Tetragonal CuIn4 from first principles

This crystal was derived from AuSn4 (Aea2) by relaxing it anew from a structure of space group I41/a, then replacing Sn by In, then replacing Au by Cu.

How was it computed?
GPAW relaxed the cell in PBEsol, with GPAW's PBE PAW data sets, plane waves to 600 eV, Gaussian smearing of 0.1 eV. A copy was also relaxed with the machine-learned potential PET-OMat-S.

Computing times, on virtual CPUs of a shared Intel Xeon server
Method | k-points | One run
PBEsol (GPAW) | 7×7×7 | 3.3 min on 8 CPUs
PET-OMat-S | n/a | under 1 s on 1 CPU
One run is the wall time to compute the 10-atom cell from scratch, at fixed geometry with those k-points, plus any analysis of its bands, orbitals and charges, which differs between methods.

The density of states is a broadened average over interpolated bands, and can be 20% or more from the value at the Fermi level itself.

Where are the atoms?
The crystal is tetragonal (I41/a). Its primitive cell in fractional coordinates:
a, b, c = 7.486, 7.486, 7.486 Å; α, β, γ = 132.64°, 132.64°, 69.22°
In 0.1027 0.0222 0.443
In 0.6473 0.2278 0.057
In 0.7722 0.8292 0.4195
In 0.9778 0.4208 0.0805
In 0.5792 0.6597 0.557
In 0.1708 0.5903 0.943
In 0.4097 0.3527 0.5805
In 0.3403 0.8973 0.9195
Cu 0.75 0.25 0.5
Cu 0 0 0

What is known of its stability?
At 0 K, PET-OMat-S finds no imaginary vibration in a supercell of 80 atoms.

What does the calculation predict?
Property | PBEsol | PET-OMat-S
Formation energy (eV/atom) | 0.010 | 0.026
Volume per atom (Å³) | 22.28 | 23.93
Bulk modulus (GPa) | n/a | 31
Density of states at E_F (states/eV per atom) | 0.42 | n/a

It has no band gap in PBEsol, and the states at the Fermi level are mainly In p and In s.